Relaxed structures: AlBN2

In AlBN2, every Al atom was replaced by Sc or In. Each began in the structure of AlBN2, and the atoms and the lattice relaxed within its symmetry.

AlBN2 (R32), unstable to distortion according to a learned potential, relaxed in rev-vdW-DF2 (VASP):
{"group": "R32", "cell": {"a": 4.866, "c": 19.42}, "sites": [["Al", "3b", 0, 0, 0.5], ["Al", "6c", 0, 0, 0.3172], ["B", "3a", 0, 0, 0], ["B", "6c", 0, 0, 0.165], ["N", "9d", 0, 0.7063, 0], ["N", "9e", 0, 0.3824, 0.5]]}

AlBN2 (R32), unstable to distortion according to a learned potential, relaxed in LDA (SIESTA):
{"group": "R32", "cell": {"a": 4.829, "c": 18.211}, "sites": [["Al", "3b", 0, 0, 0.5], ["Al", "6c", 0, 0, 0.3131], ["B", "3a", 0, 0, 0], ["B", "6c", 0, 0, 0.1638], ["N", "9d", 0, 0.7041, 0], ["N", "9e", 0, 0.3821, 0.5]]}

ScBN2 (R32), unstable to distortion according to a learned potential, relaxed in LDA (SIESTA):
{"group": "R32", "cell": {"a": 4.953, "c": 18.453}, "sites": [["B", "3a", 0, 0, 0], ["B", "6c", 0, 0, 0.1573], ["N", "9d", 0, 0.7091, 0], ["N", "9e", 0, 0.4235, 0.5], ["Sc", "3b", 0, 0, 0.5], ["Sc", "6c", 0, 0, 0.2873]]}

InBN2 (R32), unstable to distortion according to a learned potential, relaxed in LDA (SIESTA):
{"group": "R32", "cell": {"a": 5.097, "c": 19.549}, "sites": [["B", "3a", 0, 0, 0], ["B", "6c", 0, 0, 0.1641], ["In", "3b", 0, 0, 0.5], ["In", "6c", 0, 0, 0.2957], ["N", "9d", 0, 0.7219, 0], ["N", "9e", 0, 0.4131, 0.5]]}

ScBN2 (R32), held on the lattice of AlBN2, relaxed in rev-vdW-DF2 (VASP):
{"group": "R32", "cell": {"a": 4.866, "c": 19.424}, "sites": [["B", "3a", 0, 0, 0], ["B", "6c", 0, 0, 0.1589], ["N", "9d", 0, 0.7066, 0], ["N", "9e", 0, 0.427, 0.5], ["Sc", "3b", 0, 0, 0.5], ["Sc", "6c", 0, 0, 0.2858]]}

ScBN2 (R32), held on the lattice of AlBN2, relaxed in LDA (SIESTA):
{"group": "R32", "cell": {"a": 4.829, "c": 18.201}, "sites": [["B", "3a", 0, 0, 0], ["B", "6c", 0, 0, 0.1553], ["N", "9d", 0, 0.7054, 0], ["N", "9e", 0, 0.4251, 0.5], ["Sc", "3b", 0, 0, 0.5], ["Sc", "6c", 0, 0, 0.2839]]}
